Relaxed structures: Na3TaSe4

Hydrostatic pressure was applied to Na3TaSe4. The atoms and the lattice relaxed at each pressure.

Na3TaSe4 (I-42m), relaxed in r2SCAN+D3(BJ)-ATM:
{"group": "I-42m", "cell": {"a": 6.416, "c": 12.201}, "sites": [["Na", "2a", 0, 0, 0], ["Na", "4d", 0, 0.5, 0.25], ["Se", "8i", 0.217, 0.217, 0.3881], ["Ta", "2b", 0, 0, 0.5]]}

Na3TaSe4 (I-42m), at 1.5 GPa, relaxed in r2SCAN:
{"group": "I-42m", "cell": {"a": 6.349, "c": 11.981}, "sites": [["Na", "2a", 0, 0, 0], ["Na", "4d", 0, 0.5, 0.25], ["Se", "8i", 0.2191, 0.2191, 0.387], ["Ta", "2b", 0, 0, 0.5]]}

Na3TaSe4 (I-42m), at 1.5 GPa, relaxed in PBEsol:
{"group": "I-42m", "cell": {"a": 6.329, "c": 11.925}, "sites": [["Na", "2a", 0, 0, 0], ["Na", "4d", 0, 0.5, 0.25], ["Se", "8i", 0.2196, 0.2196, 0.3871], ["Ta", "2b", 0, 0, 0.5]]}

Na3TaSe4 (I-42m), at 3 GPa, relaxed in r2SCAN (doubtful: two programs disagree under PBEsol):
{"group": "I-42m", "cell": {"a": 6.293, "c": 11.62}, "sites": [["Na", "2a", 0, 0, 0], ["Na", "4d", 0, 0.5, 0.25], ["Se", "8i", 0.2216, 0.2216, 0.3854], ["Ta", "2b", 0, 0, 0.5]]}

Na3TaSe4 (I-42m), at 3 GPa, relaxed in PBEsol (doubtful: two programs disagree under PBEsol):
{"group": "I-42m", "cell": {"a": 6.302, "c": 11.426}, "sites": [["Na", "2a", 0, 0, 0], ["Na", "4d", 0, 0.5, 0.25], ["Se", "8i", 0.2218, 0.2218, 0.385], ["Ta", "2b", 0, 0, 0.5]]}

Na3TaSe4 (I-42m), at 3 GPa, relaxed in r2SCAN+D3(BJ)-ATM:
{"group": "I-42m", "cell": {"a": 6.292, "c": 11.424}, "sites": [["Na", "2a", 0, 0, 0], ["Na", "4d", 0, 0.5, 0.25], ["Se", "8i", 0.2223, 0.2223, 0.3846], ["Ta", "2b", 0, 0, 0.5]]}
